Relaxed structures: TaNb2CN2

One point defect at a time was put into TaNb2CN2: C vacancy (site 1 of 2); Nb vacancy (site 1 of 4); Nb-on-Ta antisite (site 2 of 2). The perfect cell has 48 atoms. Its lattice was held, and the atoms relaxed.

A neutral C vacancy (site 1 of 2) in TaNb2CN2 (P3m1), 48-atom cell, relaxed in r2SCAN:
{"group": "P3m1", "cell": {"a": 6.004, "c": 16.588}, "sites": [["C", "1a", 0, 0, 0.6678], ["C", "3d", 0.5, 0.0001, 0.6678], ["C", "3d", 0.5005, 0.001, 0.9999], ["N", "1a", 0, 0, 0.1651], ["N", "1a", 0, 0, 0.3329], ["N", "1a", 0, 0, 0.4993], ["N", "1a", 0, 0, 0.835], ["N", "3d", 0.0001, 0.5, 0.4992], ["N", "3d", 0.0002, 0.5001, 0.1665], ["N", "3d", 0.0006, 0.5003, 0.3331], ["N", "3d", 0.5001, 0.0003, 0.8326], ["Nb", "1b", "1/3", "2/3", 0.4175], ["Nb", "1c", "2/3", "1/3", 0.2496], ["Nb", "1c", "2/3", "1/3", 0.5866], ["Nb", "1c", "2/3", "1/3", 0.9192], ["Nb", "3d", 0.1664, 0.3327, 0.249], ["Nb", "3d", 0.1672, 0.3344, 0.5863], ["Nb", "3d", 0.1685, 0.337, 0.9182], ["Nb", "3d", 0.3333, 0.1667, 0.4175], ["Ta", "1b", "1/3", "2/3", 0.0793], ["Ta", "1b", "1/3", "2/3", 0.7481], ["Ta", "3d", 0.3326, 0.1663, 0.7487], ["Ta", "3d", 0.3364, 0.1682, 0.0809]]}

A neutral C vacancy (site 1 of 2) in TaNb2CN2 (P3m1), 48-atom cell, relaxed in PBEsol:
{"group": "P3m1", "cell": {"a": 5.981, "c": 16.415}, "sites": [["C", "1a", 0, 0, 0.6674], ["C", "3d", 0.5001, 0.0001, 0.6673], ["C", "3d", 0.5004, 0.0009, 0], ["N", "1a", 0, 0, 0.1653], ["N", "1a", 0, 0, 0.3329], ["N", "1a", 0, 0, 0.499], ["N", "1a", 0, 0, 0.8355], ["N", "3d", 0.0001, 0.5001, 0.4988], ["N", "3d", 0.0002, 0.5001, 0.8329], ["N", "3d", 0.0007, 0.5003, 0.3332], ["N", "3d", 0.5001, 0.0002, 0.1671], ["Nb", "1b", "1/3", "2/3", 0.4172], ["Nb", "1c", "2/3", "1/3", 0.25], ["Nb", "1c", "2/3", "1/3", 0.5859], ["Nb", "1c", "2/3", "1/3", 0.919], ["Nb", "3d", 0.1663, 0.3326, 0.2491], ["Nb", "3d", 0.1671, 0.3342, 0.5856], ["Nb", "3d", 0.1683, 0.3365, 0.9181], ["Nb", "3d", 0.3333, 0.1667, 0.4173], ["Ta", "1b", "1/3", "2/3", 0.08], ["Ta", "1b", "1/3", "2/3", 0.7482], ["Ta", "3d", 0.3327, 0.1663, 0.7489], ["Ta", "3d", 0.3361, 0.168, 0.0814]]}

A neutral Nb vacancy (site 1 of 4) in TaNb2CN2 (P3m1), 48-atom cell, relaxed in r2SCAN:
{"group": "P3m1", "cell": {"a": 6.004, "c": 16.588}, "sites": [["C", "1b", "1/3", "2/3", 0.6699], ["C", "1b", "1/3", "2/3", 0.998], ["C", "3d", 0.3305, 0.1652, 0.668], ["C", "3d", 0.3383, 0.1691, 0.0003], ["N", "1b", "1/3", "2/3", 0.1655], ["N", "1b", "1/3", "2/3", 0.3329], ["N", "1b", "1/3", "2/3", 0.5], ["N", "1b", "1/3", "2/3", 0.8355], ["N", "3d", 0.3302, 0.1651, 0.1657], ["N", "3d", 0.3334, 0.1667, 0.3328], ["N", "3d", 0.3335, 0.1667, 0.4999], ["N", "3d", 0.3473, 0.1736, 0.8305], ["Nb", "1a", 0, 0, 0.2485], ["Nb", "1a", 0, 0, 0.5869], ["Nb", "1c", "2/3", "1/3", 0.4178], ["Nb", "3d", 0.0009, 0.5004, 0.2485], ["Nb", "3d", 0.0021, 0.501, 0.588], ["Nb", "3d", 0.1668, 0.3335, 0.4177], ["Nb", "3d", 0.5068, 0.0137, 0.9201], ["Ta", "1c", "2/3", "1/3", 0.0812], ["Ta", "1c", "2/3", "1/3", 0.7477], ["Ta", "3d", 0.1647, 0.3295, 0.7513], ["Ta", "3d", 0.1652, 0.3303, 0.0764]]}

A neutral Nb vacancy (site 1 of 4) in TaNb2CN2 (P3m1), 48-atom cell, relaxed in PBEsol:
{"group": "P3m1", "cell": {"a": 5.981, "c": 16.415}, "sites": [["C", "1b", "1/3", "2/3", 0.6693], ["C", "1b", "1/3", "2/3", 0.9981], ["C", "3d", 0.3304, 0.1652, 0.6676], ["C", "3d", 0.3372, 0.1686, 0.0004], ["N", "1b", "1/3", "2/3", 0.1661], ["N", "1b", "1/3", "2/3", 0.333], ["N", "1b", "1/3", "2/3", 0.4996], ["N", "1b", "1/3", "2/3", 0.8356], ["N", "3d", 0.3302, 0.1651, 0.1663], ["N", "3d", 0.3335, 0.1667, 0.3329], ["N", "3d", 0.3335, 0.1667, 0.4996], ["N", "3d", 0.3456, 0.1728, 0.8309], ["Nb", "1a", 0, 0, 0.2489], ["Nb", "1a", 0, 0, 0.5863], ["Nb", "1c", "2/3", "1/3", 0.4176], ["Nb", "3d", 0.0007, 0.5003, 0.2488], ["Nb", "3d", 0.0016, 0.5008, 0.5872], ["Nb", "3d", 0.1668, 0.3335, 0.4175], ["Nb", "3d", 0.506, 0.012, 0.9196], ["Ta", "1c", "2/3", "1/3", 0.0815], ["Ta", "1c", "2/3", "1/3", 0.748], ["Ta", "3d", 0.1651, 0.3302, 0.7514], ["Ta", "3d", 0.1653, 0.3306, 0.0771]]}

A neutral Nb-on-Ta antisite (site 2 of 2) in TaNb2CN2 (P3m1), 48-atom cell, relaxed in r2SCAN:
{"group": "P3m1", "cell": {"a": 6.004, "c": 16.588}, "sites": [["C", "1c", "2/3", "1/3", 0.0006], ["C", "1c", "2/3", "1/3", 0.6673], ["C", "3d", 0.1667, 0.3334, 0.6673], ["C", "3d", 0.1672, 0.3343, 0.0001], ["N", "1c", "2/3", "1/3", 0.1668], ["N", "1c", "2/3", "1/3", 0.3332], ["N", "1c", "2/3", "1/3", 0.4991], ["N", "1c", "2/3", "1/3", 0.8326], ["N", "3d", 0.1665, 0.333, 0.3333], ["N", "3d", 0.1665, 0.333, 0.8325], ["N", "3d", 0.1667, 0.3333, 0.4991], ["N", "3d", 0.1681, 0.3361, 0.1674], ["Nb", "1a", 0, 0, 0.0809], ["Nb", "1a", 0, 0, 0.4175], ["Nb", "1b", "1/3", "2/3", 0.2499], ["Nb", "1b", "1/3", "2/3", 0.586], ["Nb", "1b", "1/3", "2/3", 0.9182], ["Nb", "3d", 0.333, 0.1665, 0.9188], ["Nb", "3d", 0.3332, 0.1666, 0.2494], ["Nb", "3d", 0.3332, 0.1666, 0.586], ["Nb", "3d", 0.5, 0, 0.4176], ["Ta", "1a", 0, 0, 0.748], ["Ta", "3d", 0.0014, 0.5007, 0.0805], ["Ta", "3d", 0.5001, 0.0002, 0.748]]}

A neutral Nb-on-Ta antisite (site 2 of 2) in TaNb2CN2 (P3m1), 48-atom cell, relaxed in PBEsol:
{"group": "P3m1", "cell": {"a": 5.981, "c": 16.415}, "sites": [["C", "1c", "2/3", "1/3", 0.0005], ["C", "1c", "2/3", "1/3", 0.6669], ["C", "3d", 0.1667, 0.3333, 0.6669], ["C", "3d", 0.167, 0.334, 0.0002], ["N", "1c", "2/3", "1/3", 0.1674], ["N", "1c", "2/3", "1/3", 0.3333], ["N", "1c", "2/3", "1/3", 0.4988], ["N", "1c", "2/3", "1/3", 0.8328], ["N", "3d", 0.1665, 0.333, 0.3334], ["N", "3d", 0.1665, 0.333, 0.8327], ["N", "3d", 0.1667, 0.3334, 0.4988], ["N", "3d", 0.1678, 0.3356, 0.1678], ["Nb", "1a", 0, 0, 0.0815], ["Nb", "1a", 0, 0, 0.4174], ["Nb", "1b", "1/3", "2/3", 0.2501], ["Nb", "1b", "1/3", "2/3", 0.5853], ["Nb", "1b", "1/3", "2/3", 0.9181], ["Nb", "3d", 0.3331, 0.1666, 0.9186], ["Nb", "3d", 0.3332, 0.1666, 0.2496], ["Nb", "3d", 0.3332, 0.1666, 0.5853], ["Nb", "3d", 0.5, 0, 0.4174], ["Ta", "1a", 0, 0, 0.7481], ["Ta", "3d", 0.0011, 0.5006, 0.0811], ["Ta", "3d", 0.5001, 0.0001, 0.7481]]}
